Relaxed structures: Sn3Si3C4Ge2

In Sn3Si3C4Ge2, every Si atom was replaced by Zr, Nb or Pb. Each began in the structure of Sn3Si3C4Ge2, and the atoms and the lattice relaxed within its symmetry.

Sn3Si3C4Ge2 (P3m1), unstable to distortion according to a learned potential, relaxed in rev-vdW-DF2 (VASP):
{"group": "P3m1", "cell": {"a": 3.179, "c": 22.688}, "sites": [["C", "1a", 0, 0, 0.332], ["C", "1b", "1/3", "2/3", 0.0816], ["C", "1b", "1/3", "2/3", 0.7035], ["C", "1c", "2/3", "1/3", 0.191], ["Ge", "1a", 0, 0, 0.944], ["Ge", "1c", "2/3", "1/3", 0.5696], ["Si", "1a", 0, 0, 0.054], ["Si", "1b", "1/3", "2/3", 0.1651], ["Si", "1c", "2/3", "1/3", 0.6807], ["Sn", "1a", 0, 0, 0.4296], ["Sn", "1b", "1/3", "2/3", 0.8063], ["Sn", "1c", "2/3", "1/3", 0.2888]]}
